Relaxed structures: MoO3

In MoO3, one Mo atom in 8 was replaced by V, Nb or Ta. All runs used one cell of 32 atoms, in which the atoms and the lattice relaxed.

V substituting for Mo in MoO3 (P21/m), 1 in 8, spin-polarized, relaxed in rev-vdW-DF2 (VASP):
32
Lattice="-2.191 0 -7.1117 7.6934 0 -0.0241 3.8467 -7.3983 -0.012" pbc="T T T"
O 6.489 -4.624 -6.737
O 2.621 -0.96 -6.73
O -1.226 -0.89 -6.718
O 2.605 -4.624 -6.638
Mo 6.369 -4.624 -5.054
Mo 2.522 -0.972 -5.051
Mo 6.369 -0.878 -5.063
V 2.497 -4.624 -5.044
O 4.608 -4.624 -4.801
O 8.479 -4.624 -4.797
O 0.749 -0.916 -4.778
O 4.596 -0.934 -4.79
O 2.738 -6.461 -4.511
O 6.612 -6.488 -4.528
O 2.738 -2.787 -4.511
O 6.612 -2.76 -4.528
O 6.594 -4.624 -2.661
O 2.738 -4.624 -2.588
O 2.74 -0.926 -2.624
O 6.587 -0.924 -2.636
O 4.752 -6.469 -2.36
O 8.596 -6.479 -2.366
O 4.752 -2.779 -2.36
O 0.903 -2.769 -2.341
Mo 2.991 -6.465 -2.097
Mo 6.838 -6.478 -2.112
Mo 2.991 -2.783 -2.097
Mo 6.838 -2.77 -2.112
O 6.724 -6.459 -0.434
O 10.568 -6.485 -0.444
O 2.874 -2.763 -0.42
O 6.724 -2.789 -0.434

Nb substituting for Mo in MoO3 (P21/m), 1 in 8, spin-polarized, relaxed in rev-vdW-DF2 (VASP):
32
Lattice="-2.1897 0 -7.0855 7.7266 0 -0.0339 3.8633 -7.465 -0.0169" pbc="T T T"
O 2.654 -4.666 -6.814
O 6.526 -4.666 -6.761
O -1.236 -0.916 -6.688
O 2.627 -0.95 -6.705
Nb 2.625 -4.666 -5.083
Mo 6.501 -4.666 -5.077
Mo 2.508 -0.936 -5.026
Mo 6.371 -0.93 -5.043
O 4.695 -4.666 -4.789
O 8.444 -4.666 -4.817
O 0.743 -0.938 -4.76
O 4.606 -0.928 -4.777
O 2.77 -6.582 -4.468
O 6.617 -6.544 -4.516
O 6.617 -2.787 -4.516
O 2.77 -2.749 -4.468
O 2.769 -4.666 -2.582
O 6.62 -4.666 -2.618
O 2.752 -0.922 -2.59
O 6.616 -0.944 -2.607
O 8.626 -6.528 -2.375
O 4.767 -6.538 -2.334
O 0.899 -2.803 -2.341
O 4.767 -2.793 -2.334
Mo 3.004 -6.535 -2.093
Mo 6.868 -6.528 -2.098
Mo 3.004 -2.797 -2.093
Mo 6.868 -2.803 -2.098
O 10.591 -6.556 -0.451
O 6.774 -6.531 -0.42
O 2.864 -2.775 -0.417
O 6.774 -2.801 -0.42
